Relaxed structures: Ca3AuIn3Ge2

Films of Ca3AuIn3Ge2 with (10-10) faces were cut to different thicknesses. Each has the bulk's composition, and bare surfaces. Indices refer to the conventional cell of the ordered crystal (P-62m). The in-plane lattice was held at the bulk's, and all atoms relaxed.

The (10-10) surface of Ca3AuIn3Ge2 (P-62m), 6.3 Å film, relaxed in r2SCAN:
9
Lattice="4.4936 0 0 0 7.3738 0 0 0 18.2991" pbc="T T F"
Ca 0 2.053 6.507
Ge 2.247 0.096 6.938
In 2.247 4.683 7.412
In 2.247 1.75 9.15
Au 0 3.677 9.15
Ca 0 6.719 9.15
In 2.247 4.683 10.887
Ge 2.247 0.096 11.362
Ca 0 2.053 11.792

The (10-10) surface of Ca3AuIn3Ge2 (P-62m), 6.3 Å film, relaxed in PBEsol:
9
Lattice="4.4553 0 0 0 7.3154 0 0 0 18.2991" pbc="T T F"
Ca 0 2.052 6.541
Ge 2.228 0.085 6.933
In 2.228 4.636 7.462
In 2.228 1.741 9.15
Au 0 3.642 9.15
Ca 0 6.675 9.15
In 2.228 4.636 10.837
Ge 2.228 0.085 11.367
Ca 0 2.052 11.758

The (10-10) surface of Ca3AuIn3Ge2 (P-62m), 12.7 Å film, relaxed in r2SCAN:
18
Lattice="4.4936 0 0 0 7.3738 0 0 0 24.6343" pbc="T T F"
Ca 0 2.006 6.563
Ge 2.247 0.078 7.04
In 2.247 4.694 7.415
In 2.247 1.813 9.143
Au 0 3.662 9.142
Ca 0 6.76 9.093
In 2.247 4.629 10.66
Ge 2.247 0.013 11.334
Ca 0 2.153 11.783
Ca 0 5.84 12.851
Ge 2.247 3.7 13.3
In 2.247 0.942 13.975
Ca 0 3.073 15.541
In 2.247 5.5 15.491
Au 0 7.349 15.492
In 2.247 1.007 17.219
Ge 2.247 3.765 17.594
Ca 0 5.693 18.071

The (10-10) surface of Ca3AuIn3Ge2 (P-62m), 12.7 Å film, relaxed in PBEsol:
18
Lattice="4.4553 0 0 0 7.3154 0 0 0 24.6343" pbc="T T F"
Ca 0 2.001 6.609
Ge 2.228 0.071 7.064
In 2.228 4.642 7.467
Ca 0 6.711 9.125
In 2.228 1.803 9.165
Au 0 3.635 9.159
In 2.228 4.592 10.675
Ge 2.228 0.013 11.336
Ca 0 2.137 11.79
Ca 0 5.794 12.845
Ge 2.228 3.671 13.299
In 2.228 0.934 13.959
Ca 0 3.053 15.51
In 2.228 5.461 15.469
Au 0 7.293 15.475
In 2.228 0.984 17.167
Ge 2.228 3.728 17.57
Ca 0 5.659 18.026

The (10-10) surface of Ca3AuIn3Ge2 (P-62m), 19.0 Å film, relaxed in r2SCAN:
27
Lattice="4.4936 0 0 0 7.3738 0 0 0 30.9695" pbc="T T F"
Ca 0 2.007 6.547
Ge 2.247 0.069 7.015
In 2.247 4.69 7.384
In 2.247 1.815 9.112
Au 0 3.66 9.141
Ca 0 6.758 9.064
In 2.247 4.626 10.642
Ge 2.247 0.009 11.271
Ca 0 2.139 11.774
Ca 0 5.845 12.818
Ge 2.247 3.698 13.334
In 2.247 0.92 13.898
Au 0 0.01 15.485
Ca 0 3.086 15.485
In 2.247 5.544 15.485
In 2.247 0.92 17.071
Ge 2.247 3.698 17.636
Ca 0 5.845 18.152
Ca 0 2.139 19.195
Ge 2.247 0.009 19.698
In 2.247 4.626 20.327
Au 0 3.66 21.829
In 2.247 1.815 21.857
Ca 0 6.758 21.905
In 2.247 4.69 23.586
Ge 2.247 0.069 23.955
Ca 0 2.007 24.423

The (10-10) surface of Ca3AuIn3Ge2 (P-62m), 19.0 Å film, relaxed in PBEsol:
27
Lattice="4.4553 0 0 0 7.3154 0 0 0 30.9695" pbc="T T F"
Ca 0 2.005 6.611
Ge 2.228 0.06 7.06
In 2.228 4.632 7.455
Ca 0 6.707 9.118
In 2.228 1.803 9.156
Au 0 3.633 9.178
In 2.228 4.587 10.681
Ge 2.228 0.009 11.3
Ca 0 2.123 11.805
Ca 0 5.797 12.836
Ge 2.228 3.671 13.352
In 2.228 0.917 13.912
Au 0 0.011 15.485
Ca 0 3.069 15.485
In 2.228 5.5 15.485
In 2.228 0.917 17.058
Ge 2.228 3.671 17.618
Ca 0 5.797 18.134
Ca 0 2.123 19.164
Ge 2.228 0.009 19.669
In 2.228 4.587 20.288
In 2.228 1.803 21.814
Au 0 3.633 21.792
Ca 0 6.707 21.851
In 2.228 4.632 23.515
Ge 2.228 0.06 23.909
Ca 0 2.005 24.358
